Crystal record: ZrNb2Co2Pd7 (Pmmn)

The starting structure is that of NbPd3 (Pmmn), with the Pd on one of its sites replaced by Co, and the Nb on one of its sites replaced by Zr.

VASP relaxed the atoms and the lattice in PBE, with PBE PAW potentials (Co, Zr_sv, Nb_pv, Pd), a 520 eV cutoff, Gaussian smearing of 0.1 eV and 5×2×6 k-points along the computed cell's own vectors. The spins are collinear and spin–orbit coupling is left out, so no moment has an orbital part. An atom's moment is the part within a sphere round it, so the atoms' moments needn't add up to the cell's. In a test, a search of spin orders like the one below ended with antiparallel spins for three in four known antiferromagnets, and with parallel ones for seven in eight ferromagnets.

Computing times, on virtual CPUs of a shared Intel Xeon server
Method | k-points | Work | Runs | Total CPU time
PBE (VASP) | 5×2×6 | 1 cell of 24 atoms, relaxed | 4 | 8.9 h
A total includes any relaxation, mostly from another method's geometry, and further runs for band edges, spin states, other properties or references, whose cells and meshes can differ.

The PBE formation energy is against the pure elements, each relaxed by the same method, and has no fitted corrections. In a test on known compounds, such values lay typically 0.05 eV per atom from measured enthalpies, and over 0.18 in one case of ten. It doesn't show whether the crystal is stable against other compounds.

Property | Method and value
Net spin moment of the 24-atom cell | PBE gives 0.91 μB
Formation energy | PBE gives −0.402 eV/atom
Volume | PBE gives 15.25 Å³ per atom

In PBE the state given has parallel spins, and no gap or one of under 0.1 eV. Its spins started with sizes of 2.5 μB on Co. The crystal was first relaxed from a start with parallel spins, and two other patterns of signs were then tried at that geometry. The first state is the one given. The nearest other had antiparallel spins that cancel, and lay within 1 meV per atom of Co of it, above or below. So small a difference leaves the true order open. The relaxation kept the symmetry of the atoms and their starting spins. Any distortions of under 0.02 Å were then averaged out.

The crystal is orthorhombic, Pmmn (No. 59, origin choice 1), with a = 5.597 Å, b = 13.512 Å, c = 4.839 Å. These and the sites are of the conventional cell, and the computed one has 24 atoms.

Element | Site | Position | Spin moment in PBE (μB)
Co | 4f | 0.2600, 0, 0.5089 | 0.35
Zr | 2a | 0, 0, 0.0107 | −0.04
Nb | 4e | 0, 0.3469, 0.3416 | −0.09
Pd | 8g | 0.2514, 0.1699, 0.1743 | 0.00
Pd | 4e | 0, 0.1578, 0.6600 | 0.00
Pd | 2b | 1/2, 0, 0.0188 | 0.02